Relaxed structures: Fe3CoPdNi

Films of Fe3CoPdNi with (010) faces were cut to different thicknesses. Each has the bulk's composition, and bare surfaces. Indices refer to the conventional cell of the ordered crystal (Amm2). The in-plane lattice was held at the bulk's, and all atoms relaxed.

Fe3CoPdNi (Amm2), spin-polarized, relaxed in PBE:
{"group": "Amm2", "cell": {"a": 3.602, "b": 3.722, "c": 10.928}, "sites": [["Co", "2b", 0.5, 0, 0.8295], ["Fe", "2a", 0, 0, 0.3276], ["Fe", "2a", 0, 0, 0.674], ["Fe", "2a", 0, 0, 0.9983], ["Ni", "2b", 0.5, 0, 0.1691], ["Pd", "2b", 0.5, 0, 0.5014]]}

The (010) surface of Fe3CoPdNi (Amm2), 3.7 Å film, spin-polarized, relaxed in PBE:
12
Lattice="10.9283 0 0 0 3.6016 0 0 0 14.8592" pbc="T T F"
Pd 10.884 1.801 6.047
Fe 2.112 0 6.369
Fe 8.779 0 6.465
Fe 5.518 0 6.824
Ni 3.836 1.801 6.801
Co 7.12 1.801 6.889
Fe 0.054 0 8.035
Co 1.656 1.801 7.97
Ni 9.3 1.801 8.058
Fe 3.315 0 8.394
Fe 7.576 0 8.49
Pd 5.42 1.801 8.812

The (010) surface of Fe3CoPdNi (Amm2), 5.6 Å film, spin-polarized, relaxed in PBE:
18
Lattice="10.9283 0 0 0 3.6016 0 0 0 16.7183" pbc="T T F"
Pd 10.892 1.801 6.401
Fe 5.525 0 6.473
Fe 8.961 0 6.56
Ni 3.621 1.801 6.602
Co 7.34 1.801 6.588
Fe 1.914 0 6.657
Fe 3.618 0 8.359
Fe 7.33 0 8.359
Fe 10.903 0 8.359
Co 1.793 1.801 8.359
Pd 5.471 1.801 8.359
Ni 9.128 1.801 8.359
Fe 1.914 0 10.062
Ni 3.621 1.801 10.117
Co 7.34 1.801 10.13
Fe 5.525 0 10.246
Fe 8.961 0 10.158
Pd 10.892 1.801 10.317

The (010) surface of Fe3CoPdNi (Amm2), 7.4 Å film, spin-polarized, relaxed in PBE:
24
Lattice="10.9283 0 0 0 3.6016 0 0 0 18.5775" pbc="T T F"
Pd 10.875 1.801 6.38
Fe 5.557 0 6.512
Fe 1.973 0 6.622
Fe 8.875 0 6.581
Ni 3.707 1.801 6.596
Co 7.248 1.801 6.611
Fe 10.922 0 8.263
Co 1.864 1.801 8.299
Ni 9.069 1.801 8.325
Fe 3.623 0 8.39
Pd 5.463 1.801 8.438
Fe 7.321 0 8.457
Fe 1.857 0 10.121
Pd -0.001 1.801 10.14
Fe 9.087 0 10.188
Fe 5.458 0 10.314
Ni 3.605 1.801 10.253
Co 7.328 1.801 10.279
Fe 3.411 0 11.997
Fe 7.437 0 11.955
Co 1.784 1.801 11.967
Ni 9.171 1.801 11.982
Fe 0.093 0 12.065
Pd 5.411 1.801 12.198
